Crystal record: Fe3NiSbAs7 (Pm)

This crystal was modelled from Fe3NiSb8 (P2/m) by replacing 87.5% of the Sb by As in an ordered pattern.

How was it computed?
We optimised the atoms and lattice with plane-wave PBE, keeping the symmetry. For comparison we relaxed it with the machine-learned potential PET-OMat-S.

Computing times, on virtual CPUs of a shared Intel Xeon (Granite Rapids) server
Method | k-points | One run
PBE | 6×10×3 | 2.3 min on 16 CPUs
PET-OMat-S | n/a | under 1 s on 1 CPU
One run is the wall time to compute the 12-atom cell from scratch, at fixed geometry with those k-points, plus any analysis of its bands, orbitals and charges, which differs between methods.

The density of states is a broadened average over interpolated bands, and can be 20% or more from the value at the Fermi level itself. The spins were started parallel, and another order may lie lower.

What does the calculation predict?
Formation energy (eV/atom): PBE gives −0.207, PET-OMat-S gives −0.195
Spin moment per atom (μB): PBE gives 0.08
Volume per atom (Å³): PBE gives 16.24, PET-OMat-S gives 16.18
Bulk modulus (GPa): PET-OMat-S gives 121
Density of states within 0.4 eV of E_F (states/eV per atom): PBE gives 0.39

It has no band gap in PBE, and the states at the Fermi level are mainly Fe d.

What is known of its stability?
At 0 K, PET-OMat-S finds no imaginary vibration in a supercell of 48 atoms. Its PBE energy of mixing from Fe3NiSb8 and Fe3NiAs8 in the P2/m structure is +28 meV/atom.

Where are the atoms?
Monoclinic, Pm (No. 6), with a = 5.320 Å, b = 3.029 Å, c = 12.096 Å, β = 90.6°
Fe 1b (0.517, 1/2, 0.7434), 1b (0.500, 1/2, 0.2526), 1a (0.990, 0, 0.0090)
Ni 1a (0.004, 0, 0.4972)
As 1b (0.682, 1/2, 0.9333), 1b (0.680, 1/2, 0.4284), 1b (0.328, 1/2, 0.5675), 1b (0.313, 1/2, 0.0724), 1a (0.184, 0, 0.3145), 1a (0.812, 0, 0.6766), 1a (0.808, 0, 0.1833)
Sb 1a (0.184, 0, 0.8219)